Crystal record: NdMn4Co8 (I4/mmm)

The starting structure is Materials Project mp-1104681.

Method
VASP relaxed the atoms and the lattice in PBE, with PBE PAW potentials (Mn_pv, Co, Nd_3), a 520 eV cutoff, Gaussian smearing of 0.1 eV and 6×6×6 k-points along the computed cell's own vectors. The spins are collinear and spin–orbit coupling is left out, so no moment has an orbital part. An atom's moment is the part within a sphere round it, so the atoms' moments needn't add up to the cell's. In a test, such moments on V to Ni lay typically 0.2 to 0.4 μB from measured ordered moments. In a test, a search of spin orders like the one below ended with antiparallel spins for three in four known antiferromagnets, and with parallel ones for seven in eight ferromagnets.

Computing times, on virtual CPUs of a shared Intel Xeon server
Method | k-points | Work | Runs | Total CPU time
PBE (VASP) | 6×6×6 | 1 cell of 13 atoms, relaxed | 6 | 11 h
A total includes any relaxation, mostly from another method's geometry, and further runs for band edges, spin states, other properties or references, whose cells and meshes can differ.

The 4f electrons of Nd are frozen in the core, as in Nd³⁺, so no computed moment includes theirs. By Hund's rules the free ion has 3.27 μB, from spin and orbit together, and a crystal's field can lower that. The PBE formation energy is against the pure elements, each relaxed by the same method, and has no fitted corrections. In a test on known compounds, such values lay typically 0.05 eV per atom from measured enthalpies, and over 0.18 in one case of ten.

Results
Net spin moment of the 13-atom cell, without the 4f electrons of Nd: PBE gives 15.00 μB
Formation energy: PBE gives 0.051 eV/atom
Volume: PBE gives 12.42 Å³ per atom

In PBE the state given has parallel spins, and no gap or one of under 0.1 eV. Its spins started with sizes of 4 μB on Mn and 2.5 μB on Co. The crystal was first relaxed from a start with parallel spins, and two other patterns of signs were then tried at that geometry. The first state is the one given. The nearest other had antiparallel spins that cancel, and lay 23 meV per atom of Co or Mn above it. An order that wasn't tried may lie lower. The relaxation kept the symmetry of the atoms and their starting spins. Any distortions of under 0.02 Å were then averaged out.

As the formation energy is positive, the crystal is unstable against its elements in this method.

Structure
The crystal is tetragonal (I4/mmm). Its 13-atom cell in POSCAR format:
NdMn4Co8
1.0
-4.2133 4.2133 2.2745
4.2133 -4.2133 2.2745
4.2133 4.2133 -2.2745
Mn Co Nd
4 8 1
Direct
0 0 0.5
0.5 0.5 0.5
0 0.5 0
0.5 0 0
0.36 0 0.36
0.64 0 0.64
0 0.64 0.64
0 0.36 0.36
0.2677 0.5 0.7677
0.7323 0.5 0.2323
0.5 0.7323 0.2323
0.5 0.2677 0.7677
0 0 0

Spin moments in μB, without the 4f electrons of Nd, in the same order of atoms:
PBE: 1.17 1.17 1.17 1.17 1.44 1.44 1.44 1.44 1.24 1.24 1.24 1.24 −0.16